Relaxed structures: TaWN2

Films of TaWN2 with (11-20) faces were cut to different thicknesses. Each has the bulk's composition, and bare surfaces. The in-plane lattice was held at the bulk's, and all atoms relaxed.

TaWN2 (P3m1), relaxed in PBEsol (VASP):
{"group": "P3m1", "cell": {"a": 3.029, "c": 6.169}, "sites": [["N", "1b", "1/3", "2/3", 0.0277], ["N", "1c", "2/3", "1/3", 0.5288], ["Ta", "1b", "1/3", "2/3", 0.3486], ["W", "1c", "2/3", "1/3", 0.8448]]}
